Relaxed structures: Ga2Al3As3Sb2

One point defect at a time was put into Ga2Al3As3Sb2: Al-on-Ga antisite (next to 4 As); Al-on-Ga antisite (next to 3 As and 1 Sb); Al-on-Sb antisite (next to 3 Al and 1 Ga). The perfect cell has 30 atoms. Its lattice was held, and the atoms relaxed.

Ga2Al3As3Sb2 (P1), relaxed in PBE (VASP):
30
Lattice="-1.6134 -4.206 5.6886 1.6134 -8.412 -5.6886 9.3211 2.103 5.7011" pbc="T T T"
Al 1.733 -8.41 -5.53
As 3.359 -8.412 -3.651
Al 2.99 -6.308 -2.315
Sb 0.463 -10.513 -1.413
Sb 0.463 -6.307 -1.413
Ga 6.773 -6.31 -1.233
As 4.451 -6.31 -0.3
Al 0.12 -8.41 0.158
Al 0.12 -4.204 0.158
Sb 8.453 -6.309 0.848
Ga 4.071 -8.413 1.072
Ga 4.071 -4.207 1.072
As 1.746 -8.412 2.037
As 1.746 -4.206 2.037
Al 7.915 -8.412 2.361
Al 7.915 -4.206 2.361
As 5.547 -8.413 3.1
As 5.547 -4.207 3.1
As 5.547 -0.001 3.1
Al 1.376 -6.308 3.373
Al 1.376 -2.102 3.373
Sb -1.151 -6.307 4.276
Ga 5.16 -6.31 4.456
Ga 5.16 -2.104 4.456
As 2.837 -6.31 5.389
As 2.837 -2.104 5.389
Sb 6.84 -6.309 6.537
Sb 6.84 -2.103 6.537
Ga 2.458 -4.207 6.761
Al 6.301 -4.206 8.049

A neutral Al-on-Ga antisite (next to 4 As) in Ga2Al3As3Sb2 (P1), 30-atom cell, relaxed in PBE (VASP):
30
Lattice="-1.6134 -4.206 5.6886 1.6134 -8.412 -5.6886 9.3211 2.103 5.7011" pbc="T T T"
Al 1.733 -8.411 -5.53
As 3.359 -8.411 -3.651
Al 2.993 -6.307 -2.314
Sb 0.461 -10.514 -1.415
Sb 0.465 -6.308 -1.413
Ga 6.773 -6.308 -1.232
As 4.449 -6.317 -0.293
Al 0.123 -8.411 0.159
Al 0.12 -4.204 0.158
Sb 8.452 -6.31 0.849
Al 4.069 -8.412 1.072
Ga 4.071 -4.207 1.073
As 1.756 -8.413 2.033
As 1.745 -4.205 2.038
Al 7.91 -8.413 2.361
Al 7.915 -4.205 2.361
As 5.54 -8.414 3.092
As 5.548 -4.207 3.101
As 5.547 -0.001 3.099
Al 1.377 -6.31 3.372
Al 1.377 -2.102 3.376
Sb -1.149 -6.307 4.275
Ga 5.162 -6.311 4.456
Ga 5.158 -2.104 4.456
As 2.838 -6.311 5.389
As 2.835 -2.095 5.395
Sb 6.842 -6.309 6.536
Sb 6.84 -2.103 6.536
Ga 2.457 -4.207 6.759
Al 6.301 -4.206 8.049

A neutral Al-on-Ga antisite (next to 3 As and 1 Sb) in Ga2Al3As3Sb2 (P1), 30-atom cell, relaxed in PBE (VASP):
30
Lattice="-1.6134 -4.206 5.6886 1.6134 -8.412 -5.6886 9.3211 2.103 5.7011" pbc="T T T"
Al 1.731 -8.411 -5.528
As 3.358 -8.411 -3.651
Al 2.991 -6.308 -2.312
Sb 0.461 -10.515 -1.411
Sb 0.463 -6.308 -1.413
Al 6.764 -6.31 -1.249
As 4.459 -6.309 -0.3
Al 0.121 -8.41 0.159
Al 0.12 -4.205 0.158
Sb 8.449 -6.311 0.837
Ga 4.072 -8.411 1.071
Ga 4.071 -4.206 1.074
As 1.747 -8.412 2.037
As 1.747 -4.206 2.037
Al 7.914 -8.407 2.361
Al 7.918 -4.211 2.358
As 5.545 -8.416 3.104
As 5.55 -4.208 3.101
As 5.543 0.002 3.104
Al 1.376 -6.309 3.373
Al 1.375 -2.103 3.374
Sb -1.151 -6.307 4.276
Ga 5.162 -6.308 4.459
Ga 5.162 -2.106 4.458
As 2.837 -6.309 5.389
As 2.838 -2.104 5.388
Sb 6.841 -6.309 6.54
Sb 6.841 -2.102 6.54
Ga 2.456 -4.208 6.76
Al 6.298 -4.206 8.051

A neutral Al-on-Sb antisite (next to 3 Al and 1 Ga) in Ga2Al3As3Sb2 (P1), 30-atom cell, spin-polarized, relaxed in PBE (VASP):
30
Lattice="-1.6134 -4.206 5.6886 1.6134 -8.412 -5.6886 9.3211 2.103 5.7011" pbc="T T T"
Al 1.706 -8.412 -5.47
As 3.404 -8.401 -3.671
Al 2.983 -6.317 -2.318
Sb 0.469 -10.52 -1.432
Sb 0.441 -6.332 -1.41
Ga 6.857 -6.311 -1.103
As 4.454 -6.307 -0.325
Al 0.103 -4.182 0.142
Al 0.113 -8.436 0.175
Al 8.543 -6.299 0.733
Ga 4.066 -8.395 1.055
Ga 4.056 -4.227 1.059
As 1.741 -8.421 2.039
As 1.731 -4.206 2.022
Al 7.879 -8.264 2.409
Al 7.87 -4.352 2.413
As 5.518 -8.419 3.097
As 5.514 -4.225 3.115
As 5.563 0.023 3.094
Al 1.384 -6.311 3.362
Al 1.391 -2.089 3.354
Sb -1.144 -6.285 4.257
Ga 5.169 -2.073 4.435
Ga 5.135 -6.334 4.454
As 2.823 -6.317 5.394
As 2.844 -2.095 5.377
Sb 6.825 -6.414 6.548
Sb 6.828 -2.014 6.54
Ga 2.494 -4.202 6.754
Al 6.304 -4.206 8.049
